Crystal record: NaScSeTe (R3m)

This crystal was modelled from NaBiSeTe (R3m) by replacing Bi by Sc.

VASP relaxed the cell in r2SCAN, with PBE PAW potentials (Na_pv, Sc_sv, Se, Te), a 450 eV cutoff, Gaussian smearing of 0.02 eV. A copy was also relaxed with the hybrid HSE06 (VASP).

Computing times, on virtual CPUs of a shared Intel Xeon server
Method | k-points | One run
r2SCAN (VASP) | 8×8×8 | not given
rSCAN (GPAW) | 8×8×8 | 7.3 min on 2 CPUs
mBEEF (VASP) | 8×8×8 | not given
HSE06 (VASP) | 4×4×4 | not given
revPBE0 (VASP) | 4×4×4 | not given
One run is the wall time to compute the 4-atom cell from scratch, at fixed geometry with those k-points, plus any analysis of its bands, orbitals and charges, which differs between methods. Semilocal runs correct the energies, forces and stresses of HSE06 (VASP) and revPBE0 (VASP) for a coarse k-mesh, and a single run's time leaves them out.

Spin-orbit coupling is left out of the gap, though the crystal holds Te. A mobility here is the drift mobility that phonons alone allow, with no impurities, defects or alloy disorder; a Hall mobility can be 0.6 to 2 times that. It is from the Boltzmann equation at the r2SCAN geometry, with bands fitted to a separate HSE06 run and spin–orbit coupling added. The phonons and couplings are PBEsol's, as the program for them takes no meta-GGA. The phonons are adjusted to match the speeds of sound and zone-centre vibrations of r2SCAN (VASP), and PBEsol's permittivity is lowered by a rule tuned to measured ones. In tests with r2SCAN the mobility was 0.7 to 1.2 times the highest measured one for the purest crystals (Si, Ge, GaAs and InP). Across 33 crystals this ratio was typically 1.3, as it was with PBEsol, and between 0.8 and 5 in four cases out of five. A change of under about 10% can be numerical. The HSE06 k-mesh is coarse, which can put its gap about 0.05 eV off.

The crystal is trigonal (R3m). Its primitive cell in fractional coordinates:
a, b, c = 4.073, 4.073, 7.564 Å; α, β, γ = 105.62°, 90°, 60°
Na 0.002 0.996 0.994
Se 0.2489 0.5022 0.2533
Te 0.7683 0.4634 0.6951
Sc 0.5154 0.9692 0.4538

Property | Method and value
Band gap (eV) | r2SCAN gives 1.06, HSE06 gives 1.54
Formation energy (eV/atom) | r2SCAN gives −1.622, HSE06 gives −1.584
Volume per atom (Å³) | r2SCAN gives 25.82, HSE06 gives 25.86
Electron mobility at 300 K (mean over directions), in cm²/(V s) | r2SCAN gives 33.0

In r2SCAN the gap is indirect; the valence edge is mainly Te p and Se p; the conduction edge is mainly Sc d. revPBE0 typically makes a semiconductor's gap 0.6 eV too wide. The hybrid revPBE0 in the program VASP disagrees on the band gap, giving 2.33 eV. PBEsol in the program Quantum ESPRESSO disagrees on the band gap, giving 0.59 eV.

At 0 K, r2SCAN finds no imaginary vibration at the zone centre.